Tetragonal PdRu7Si4 from first principles

This crystal was derived from Pt2Si (I4/mmm) by replacing 12.5% of the Pt by Pd in an ordered pattern, then replacing Pt by Ru.

We optimised the atoms and lattice with plane-wave PBEsol in our DFT code, keeping the symmetry. For comparison we relaxed it with the hybrid HSE12 (our DFT code) and the machine-learned potential PET-OMat-S.

Computing times, on virtual CPUs of a shared AMD EPYC server
Method | k-points | One run
PBEsol (our DFT code) | 6×6×6 | 43 s on 1 CPU
r2SCAN (our DFT code) | 6×6×6 | 54 s on 1 CPU
mBEEF (VASP) | 6×6×6 | not given
HSE12 (our DFT code) | 6×6×6 | 82 s on 8 CPUs
PET-OMat-S | n/a | 1.9 s on 1 CPU
One run is the wall time to compute the 12-atom cell from scratch, at fixed geometry with those k-points, plus any analysis of its bands, orbitals and charges, which differs between methods.

PBEsol: This metal's shear constants change too much with the k-mesh or smearing to give. HSE12 tends to make a metal's bands too wide and its moments too large, so a GGA is often nearer to measurement. HSE12 is a refit of the screened hybrid HSE06, with more exact exchange. The density of states is a broadened average over interpolated bands, and can be 20% or more from the value at the Fermi level itself.

data_PdRu7Si4
_symmetry_space_group_name_H-M 'I-42m'
_symmetry_Int_Tables_number 121
_cell_length_a 5.58
_cell_length_b 5.58
_cell_length_c 11.155
_cell_angle_alpha 90
_cell_angle_beta 90
_cell_angle_gamma 90
loop_
_atom_site_label
_atom_site_fract_x
_atom_site_fract_y
_atom_site_fract_z
Si1 0.2526 0.2526 0.3738
Pd1 0 0 0.5
Ru1 0 0.5 0.25
Ru2 0 0 0
Ru3 0 0.5 0
Ru4 0 0 0.2491

Property | PBEsol | HSE12 | PET-OMat-S
Formation energy (eV/atom) | −0.165 | n/a | −0.182
Volume per atom (Å³) | 14.47 | 14.32 | 14.94
Bulk modulus (GPa) | 230 | n/a | 210
Density of states within 0.4 eV of E_F (states/eV per atom) | 1.10 | 0.70 | n/a
Highest phonon at Γ (cm⁻¹) | 398 | n/a | 381

It has no band gap in PBEsol, and the states at the Fermi level are mainly Ru d. It has none in HSE12 either.

At 0 K, PET-OMat-S finds no imaginary vibration at the zone centre.